Relaxed structures: Pt2Co5Ni3

Hydrostatic pressure was applied to Pt2Co5Ni3. The atoms and the lattice relaxed at each pressure.

Pt2Co5Ni3 (P3m1), spin-polarized, relaxed in PBEsol (VASP):
{"group": "P3m1", "cell": {"a": 2.576, "c": 20.24}, "sites": [["Co", "1a", 0, 0, 0.1433], ["Co", "1a", 0, 0, 0.5469], ["Co", "1c", "2/3", "1/3", 0.0483], ["Co", "1c", "2/3", "1/3", 0.2374], ["Co", "1c", "2/3", "1/3", 0.8571], ["Ni", "1a", 0, 0, 0.7628], ["Ni", "1a", 0, 0, 0.9525], ["Ni", "1c", "2/3", "1/3", 0.4534], ["Pt", "1a", 0, 0, 0.3444], ["Pt", "1c", "2/3", "1/3", 0.6539]]}

Pt2Co5Ni3 (P3m1), spin-polarized, relaxed in BEEF-vdW (VASP):
{"group": "P3m1", "cell": {"a": 2.623, "c": 20.686}, "sites": [["Co", "1a", 0, 0, 0.1435], ["Co", "1a", 0, 0, 0.5469], ["Co", "1c", "2/3", "1/3", 0.0485], ["Co", "1c", "2/3", "1/3", 0.2375], ["Co", "1c", "2/3", "1/3", 0.857], ["Ni", "1a", 0, 0, 0.7627], ["Ni", "1a", 0, 0, 0.9526], ["Ni", "1c", "2/3", "1/3", 0.4534], ["Pt", "1a", 0, 0, 0.3442], ["Pt", "1c", "2/3", "1/3", 0.6536]]}

Pt2Co5Ni3 (P3m1), at 5 GPa, spin-polarized, relaxed in PBEsol (VASP):
{"group": "P3m1", "cell": {"a": 2.56, "c": 20.087}, "sites": [["Co", "1a", 0, 0, 0.1432], ["Co", "1a", 0, 0, 0.5469], ["Co", "1c", "2/3", "1/3", 0.0482], ["Co", "1c", "2/3", "1/3", 0.2373], ["Co", "1c", "2/3", "1/3", 0.8572], ["Ni", "1a", 0, 0, 0.7629], ["Ni", "1a", 0, 0, 0.9525], ["Ni", "1c", "2/3", "1/3", 0.4534], ["Pt", "1a", 0, 0, 0.3444], ["Pt", "1c", "2/3", "1/3", 0.654]]}

Pt2Co5Ni3 (P3m1), at 5 GPa, spin-polarized, relaxed in BEEF-vdW (VASP):
{"group": "P3m1", "cell": {"a": 2.603, "c": 20.501}, "sites": [["Co", "1a", 0, 0, 0.1434], ["Co", "1a", 0, 0, 0.547], ["Co", "1c", "2/3", "1/3", 0.0484], ["Co", "1c", "2/3", "1/3", 0.2374], ["Co", "1c", "2/3", "1/3", 0.8571], ["Ni", "1a", 0, 0, 0.7627], ["Ni", "1a", 0, 0, 0.9526], ["Ni", "1c", "2/3", "1/3", 0.4533], ["Pt", "1a", 0, 0, 0.3443], ["Pt", "1c", "2/3", "1/3", 0.6538]]}

Pt2Co5Ni3 (P3m1), at 10 GPa, spin-polarized, relaxed in PBEsol (VASP):
{"group": "P3m1", "cell": {"a": 2.546, "c": 19.949}, "sites": [["Co", "1a", 0, 0, 0.1431], ["Co", "1a", 0, 0, 0.5469], ["Co", "1c", "2/3", "1/3", 0.0481], ["Co", "1c", "2/3", "1/3", 0.2372], ["Co", "1c", "2/3", "1/3", 0.8573], ["Ni", "1a", 0, 0, 0.763], ["Ni", "1a", 0, 0, 0.9526], ["Ni", "1c", "2/3", "1/3", 0.4533], ["Pt", "1a", 0, 0, 0.3444], ["Pt", "1c", "2/3", "1/3", 0.6541]]}

Pt2Co5Ni3 (P3m1), at 10 GPa, spin-polarized, relaxed in BEEF-vdW (VASP):
{"group": "P3m1", "cell": {"a": 2.585, "c": 20.337}, "sites": [["Co", "1a", 0, 0, 0.1433], ["Co", "1a", 0, 0, 0.547], ["Co", "1c", "2/3", "1/3", 0.0483], ["Co", "1c", "2/3", "1/3", 0.2373], ["Co", "1c", "2/3", "1/3", 0.8572], ["Ni", "1a", 0, 0, 0.7628], ["Ni", "1a", 0, 0, 0.9526], ["Ni", "1c", "2/3", "1/3", 0.4533], ["Pt", "1a", 0, 0, 0.3444], ["Pt", "1c", "2/3", "1/3", 0.6539]]}

Pt2Co5Ni3 (P3m1), at 20 GPa, spin-polarized, relaxed in PBEsol (VASP):
{"group": "P3m1", "cell": {"a": 2.52, "c": 19.707}, "sites": [["Co", "1a", 0, 0, 0.1429], ["Co", "1a", 0, 0, 0.547], ["Co", "1c", "2/3", "1/3", 0.048], ["Co", "1c", "2/3", "1/3", 0.237], ["Co", "1c", "2/3", "1/3", 0.8575], ["Ni", "1a", 0, 0, 0.7632], ["Ni", "1a", 0, 0, 0.9526], ["Ni", "1c", "2/3", "1/3", 0.4533], ["Pt", "1a", 0, 0, 0.3444], ["Pt", "1c", "2/3", "1/3", 0.6543]]}

Pt2Co5Ni3 (P3m1), at 20 GPa, spin-polarized, relaxed in BEEF-vdW (VASP):
{"group": "P3m1", "cell": {"a": 2.555, "c": 20.052}, "sites": [["Co", "1a", 0, 0, 0.1431], ["Co", "1a", 0, 0, 0.547], ["Co", "1c", "2/3", "1/3", 0.0482], ["Co", "1c", "2/3", "1/3", 0.2372], ["Co", "1c", "2/3", "1/3", 0.8573], ["Ni", "1a", 0, 0, 0.7629], ["Ni", "1a", 0, 0, 0.9526], ["Ni", "1c", "2/3", "1/3", 0.4532], ["Pt", "1a", 0, 0, 0.3444], ["Pt", "1c", "2/3", "1/3", 0.6541]]}
